Relaxed structures: CuInSe2

The amount of Cd in CuInSe2 was varied, by putting it in place of one In atom in cells of 32 and 16 atoms. In each cell the atoms and the lattice relaxed.

Cd substituting for In in CuInSe2 (I-42d), 12.5% Cd, relaxed in PBEsol (GPAW):
{"group": "I-4", "cell": {"a": 8.125, "c": 23.307}, "sites": [["Cd", "2a", 0, 0, 0], ["Cu", "4e", 0, 0, 0.2483], ["Cu", "4f", 0, 0.5, 0.0008], ["Cu", "8g", 0.2469, 0.7497, 0.3748], ["In", "2b", 0, 0, 0.5], ["In", "2c", 0, 0.5, 0.25], ["In", "2d", 0, 0.5, 0.75], ["In", "8g", 0.2454, 0.7482, 0.1237], ["Se", "8g", 0.0152, 0.7687, 0.3116], ["Se", "8g", 0.0161, 0.2669, 0.5626], ["Se", "8g", 0.0164, 0.7652, 0.8134], ["Se", "8g", 0.019, 0.2671, 0.0626]]}

Cd substituting for In in CuInSe2 (I-42d), 25% Cd, relaxed in PBEsol (GPAW):
16
Lattice="-2.8786 2.871 -5.8008 2.8786 -2.871 -5.8008 -5.7538 -5.7386 0" pbc="T T T"
In -2.877 -2.869 -11.595
Se -4.503 -4.311 -10.136
Se -1.251 -1.427 -10.136
Se -7.187 -4.094 -7.257
Se 1.433 -1.644 -7.257
Se -1.456 -4.122 -7.246
Se -4.297 -1.616 -7.246
Cu -2.877 -2.869 -5.783
Cd 0 0 -5.817
Se -4.112 -4.31 -4.362
Se -1.641 -1.429 -4.362
Cu -2.88 -5.718 -2.897
In -5.745 -2.932 -2.905
In -0.009 -2.807 -2.905
Cu -2.874 -0.021 -2.897
Cu 0 0 -0.013
